Crystal record: Au2SnS2Se (Cmc21)

Au2SnS2Se was derived from Cu2SnS2Se (Cmc21) by replacing Cu by Au.

Method
The geometry is from r2SCAN (500 eV cutoff) under symmetry constraints. Single-point runs followed with the hybrid HSE06.

Computing times, on virtual CPUs of a shared AMD EPYC server
Method | k-points | One run
r2SCAN | 4×4×4 | 82 s on 1 CPU
r2SCAN+rVV10 | 4×4×4 | 58 s on 1 CPU
HSE03 | 2×2×2 | 52 s on 1 CPU
HSE06 | 2×2×2 | 53 s on 1 CPU
One run is the wall time to compute the 12-atom cell from scratch, at fixed geometry with those k-points, plus any analysis of its bands, orbitals and charges, which differs between methods.

An atom moved by 1.3 Å as the cell relaxed, so its bonds may not be those that it was built with. The formation energy's elemental references include the S8 molecule. For the thermal conductivity, force constants were fitted to randomly displaced supercells, with k-meshes of their own, for the phonons' Boltzmann equation with three-phonon, four-phonon and isotope scattering. The crystal is perfect, ordered and at its 0 K volume, and conduction and scattering by electrons are left out. With r2SCAN or PBEsol, half of about 90 measured crystals came within a fifth and nine in ten within a factor of 2, not counting the softest and most anharmonic, for which no value is given. Heat that tunnels between modes is added, by Wigner's formula. Where vibrations are sensitive to thermal motion, as here, PBEsol has typically come out a sixth too low. A random alloy can conduct several times less than an ordered one, and tens of times less if its masses differ widely. A review of the runs doubts the mean lattice thermal conductivity at 300 K from r2SCAN, as the result may have an error that comes from the set-up or the analysis.

Structure
{"space_group": "Cmc21 (No. 36)", "abc_angstrom": [12.138, 8.099, 6.684], "angles": [90, 90, 90], "sites": [["S", "8b", 0.1696, 0.1936, 0.1609], ["Au", "8b", 0.15, 0.0058, 0.4165], ["Se", "4a", 0, 0.6435, 0.2031], ["Sn", "4a", 0, 0.3447, 0.0881]]}

Properties
Property | Method and value
Band gap (eV) | r2SCAN gives 1.63, HSE06 gives 2.22
Formation energy (eV/atom) | r2SCAN gives −0.244
Volume per atom (Å³) | r2SCAN gives 27.38
Mean lattice thermal conductivity at 300 K (W/(m K)) | r2SCAN gives 0.811

In r2SCAN the gap is nearly direct; the valence edge is mainly Au d and Au s. The machine-learned potential PET-OMat-S has no result, as it relaxes the crystal to another structure.

Stability
At 0 K, r2SCAN finds no imaginary vibration at the zone centre.